Monoclinic Zn5CdS2SeTe3 from first principles

Zn5CdS2SeTe3 was modelled from Cd6S2SeTe3 (Cm; itself made from CdS by substitution) by replacing 83.3% of the Cd by Zn in an ordered pattern.

VASP relaxed the cell in HSE06, with PBE PAW potentials (S, Zn, Se, Cd, Te_GW), a 450 eV cutoff, Gaussian smearing of 0.02 eV, 25% exact exchange screened at 0.2 1/Å, and energies, forces and stresses corrected to twice the k-points along each axis by r2SCAN's change. That geometry also served for G0W0@r2SCAN (VASP).

Computing times, on virtual CPUs of a shared AMD EPYC server
Method | k-points | One run
HSE06 (VASP) | 3×3×1 | not given
r2SCAN (VASP) | 6×6×2 | not given
rSCAN (GPAW) | 6×6×2 | 21 min on 8 CPUs
OFR2 (VASP) | 6×6×2 | not given
revPBE0 (VASP) | 3×3×1 | not given
G0W0@r2SCAN (VASP) | 3×3×1 | not given
One run is the wall time to compute the 12-atom cell from scratch, at fixed geometry with those k-points, plus any analysis of its bands, orbitals and charges, which differs between methods. Semilocal runs correct the energies, forces and stresses of HSE06 (VASP) for a coarse k-mesh, and a single run's time leaves them out.

The G0W0@r2SCAN gap is rough, as its basis and k-mesh aren't fully converged. Spin-orbit coupling is left out of the properties listed below, though the crystal holds Te. The formation energy's elemental references include the S8 molecule. The HSE06 k-mesh is coarse, which can put its gap about 0.1 eV off.

data_Zn5CdS2SeTe3
_symmetry_space_group_name_H-M 'Cm'
_symmetry_Int_Tables_number 8
_cell_length_a 13.851
_cell_length_b 4.182
_cell_length_c 11.764
_cell_angle_alpha 90
_cell_angle_beta 115.12
_cell_angle_gamma 90
loop_
_atom_site_label
_atom_site_fract_x
_atom_site_fract_y
_atom_site_fract_z
S1 0.1665 0 0.2092
S2 0.8364 0 0.5412
Se1 0.4872 0 0.3781
Zn1 0.0144 0 0.0151
Zn2 0.3242 0 0.1788
Cd1 0.6626 0 0.335
Zn3 0.9845 0 0.4926
Zn4 0.3386 0 0.648
Zn5 0.6753 0 0.8316
Te1 0.5038 0 0.8737
Te2 0.8383 0 0.052
Te3 0.1683 0 0.6945

Method | Band gap (eV) | Formation energy (eV/atom) | Volume per atom (Å³)
HSE06 | 1.80 | −0.712 | 25.71
G0W0@r2SCAN | 1.97 | n/a | n/a

In HSE06 the gap is direct; the valence edge is mainly Te p. Local-orbital PBEsol in the program GPAW disagrees on the band gap, giving 0.75 eV. PBEsol in the program VASP disagrees on the band gap, giving 0.81 eV.

At 0 K, the machine-learned potential PET-OMat-S finds no imaginary vibration in a supercell of 48 atoms. Its HSE06 energy of mixing from Cd6S2SeTe3 and Zn6S2SeTe3 in the Cm structure is −6 meV/atom.